Crystal record: GdRuSn (Pnma)

The starting structure is that of PrRuSn (Pnma), with Pr replaced by Gd.

Method
VASP relaxed the atoms and the lattice in PBE+U, with PBE PAW potentials (Ru_pv, Sn_d, Gd), a 520 eV cutoff, Gaussian smearing of 0.1 eV, U = 6 eV on Gd f and 4×6×4 k-points along the computed cell's own vectors. The spins are collinear and spin–orbit coupling is left out, so no moment has an orbital part. An atom's moment is the part within a sphere round it, so the atoms' moments needn't add up to the cell's. In a test, a search of spin orders like the one below ended with antiparallel spins for three in four known antiferromagnets, and with parallel ones for seven in eight ferromagnets.

Computing times, on virtual CPUs of a shared Intel Xeon server
Method | k-points | Work | Runs | Total CPU time
PBE+U (VASP) | 4×6×4 | 1 cell of 12 atoms, relaxed | 6 | 79 h
A total includes any relaxation, mostly from another method's geometry, and further runs for band edges, spin states, other properties or references, whose cells and meshes can differ.

The PBE+U formation energy is against the pure elements, each relaxed by the same method, and has no fitted corrections. In a test on known compounds, such values lay typically 0.05 eV per atom from measured enthalpies, and over 0.18 in one case of ten. It doesn't show whether the crystal is stable against other compounds.

Structure
The crystal is orthorhombic (Pnma). Its 12-atom cell in POSCAR format:
GdRuSn
1.0
7.4802 0 0
0 4.8 0
0 0 7.42
Ru Sn Gd
4 4 4
Direct
0.3465 0.75 0.5552
0.8465 0.75 0.9448
0.1535 0.25 0.0552
0.6535 0.25 0.4448
0.7022 0.75 0.6106
0.2022 0.75 0.8894
0.7978 0.25 0.1106
0.2978 0.25 0.3894
0.4731 0.25 0.8039
0.5269 0.75 0.1961
0.0269 0.75 0.3039
0.9731 0.25 0.6961

Spin moments in μB, in the same order of atoms:
PBE+U: −0.09 −0.09 −0.09 −0.09 0.00 0.00 0.00 0.00 6.94 6.94 6.94 6.94

Results
Property | Method and value
Net spin moment of the 12-atom cell | PBE+U gives 28.94 μB
Formation energy | PBE+U gives −0.493 eV/atom
Volume | PBE+U gives 22.20 Å³ per atom

In PBE+U the state given has parallel spins, and no gap or one of under 0.1 eV. Its spins started with sizes of 7 μB on Gd. The crystal was first relaxed from a start with parallel spins, and one other pattern of signs was then tried at that geometry. The first state is the one given. The other had antiparallel spins that cancel, and lay 6 meV per atom of Gd above it. So small a difference leaves the true order open. The relaxation kept the symmetry of the atoms and their starting spins. Any distortions of under 0.02 Å were then averaged out.